Relaxed structures: InGaN2

In InGaN2, every In atom was replaced by Al, Sc or Y. Each began in the structure of InGaN2, and the atoms and the lattice relaxed within its symmetry.

InGaN2 (P-3m1), unstable to distortion according to a learned potential, relaxed in r2SCAN (VASP):
{"group": "P-3m1", "cell": {"a": 3.144, "c": 15.478}, "sites": [["Ga", "1a", 0, 0, 0], ["Ga", "2d", "1/3", "2/3", 0.1551], ["In", "1b", 0, 0, 0.5], ["In", "2d", "1/3", "2/3", 0.6784], ["N", "2c", 0, 0, 0.2305], ["N", "2d", "1/3", "2/3", 0.4108], ["N", "2d", "1/3", "2/3", 0.9225]]}

InGaN2 (P-3m1), unstable to distortion according to a learned potential, relaxed in PBEsol (VASP):
{"group": "P-3m1", "cell": {"a": 3.14, "c": 15.455}, "sites": [["Ga", "1a", 0, 0, 0], ["Ga", "2d", "1/3", "2/3", 0.1552], ["In", "1b", 0, 0, 0.5], ["In", "2d", "1/3", "2/3", 0.6783], ["N", "2c", 0, 0, 0.2304], ["N", "2d", "1/3", "2/3", 0.4109], ["N", "2d", "1/3", "2/3", 0.9224]]}

AlGaN2 (P-3m1), relaxed in r2SCAN (VASP):
{"group": "P-3m1", "cell": {"a": 2.92, "c": 14.33}, "sites": [["Al", "1b", 0, 0, 0.5], ["Al", "2d", "1/3", "2/3", 0.662], ["Ga", "1a", 0, 0, 0], ["Ga", "2d", "1/3", "2/3", 0.1715], ["N", "2c", 0, 0, 0.2584], ["N", "2d", "1/3", "2/3", 0.419], ["N", "2d", "1/3", "2/3", 0.9142]]}

AlGaN2 (P-3m1), relaxed in PBEsol (VASP):
{"group": "P-3m1", "cell": {"a": 2.923, "c": 14.344}, "sites": [["Al", "1b", 0, 0, 0.5], ["Al", "2d", "1/3", "2/3", 0.6622], ["Ga", "1a", 0, 0, 0], ["Ga", "2d", "1/3", "2/3", 0.1712], ["N", "2c", 0, 0, 0.2581], ["N", "2d", "1/3", "2/3", 0.4189], ["N", "2d", "1/3", "2/3", 0.9143]]}

ScGaN2 (P-3m1), unstable to distortion according to a learned potential, relaxed in r2SCAN (VASP):
{"group": "P-3m1", "cell": {"a": 3.101, "c": 15.061}, "sites": [["Ga", "1a", 0, 0, 0], ["Ga", "2d", "1/3", "2/3", 0.1605], ["N", "2c", 0, 0, 0.2388], ["N", "2d", "1/3", "2/3", 0.4125], ["N", "2d", "1/3", "2/3", 0.9198], ["Sc", "1b", 0, 0, 0.5], ["Sc", "2d", "1/3", "2/3", 0.6752]]}

YGaN2 (P-3m1), unstable to distortion according to a learned potential, relaxed in r2SCAN (VASP):
{"group": "P-3m1", "cell": {"a": 3.26, "c": 15.707}, "sites": [["Ga", "1a", 0, 0, 0], ["Ga", "2d", "1/3", "2/3", 0.1515], ["N", "2c", 0, 0, 0.2251], ["N", "2d", "1/3", "2/3", 0.4074], ["N", "2d", "1/3", "2/3", 0.9241], ["Y", "1b", 0, 0, 0.5], ["Y", "2d", "1/3", "2/3", 0.6854]]}

ScGaN2 (P-3m1), held on the lattice of InGaN2, relaxed in r2SCAN (VASP):
{"group": "P-3m1", "cell": {"a": 3.145, "c": 15.479}, "sites": [["Ga", "1a", 0, 0, 0], ["Ga", "2d", "1/3", "2/3", 0.1609], ["N", "2c", 0, 0, 0.2395], ["N", "2d", "1/3", "2/3", 0.4128], ["N", "2d", "1/3", "2/3", 0.9195], ["Sc", "1b", 0, 0, 0.5], ["Sc", "2d", "1/3", "2/3", 0.6746]]}

ScGaN2 (P-3m1), held on the lattice of InGaN2, relaxed in PBEsol (VASP):
{"group": "P-3m1", "cell": {"a": 3.14, "c": 15.455}, "sites": [["Ga", "1a", 0, 0, 0], ["Ga", "2d", "1/3", "2/3", 0.162], ["N", "2c", 0, 0, 0.2409], ["N", "2d", "1/3", "2/3", 0.4132], ["N", "2d", "1/3", "2/3", 0.9189], ["Sc", "1b", 0, 0, 0.5], ["Sc", "2d", "1/3", "2/3", 0.6738]]}
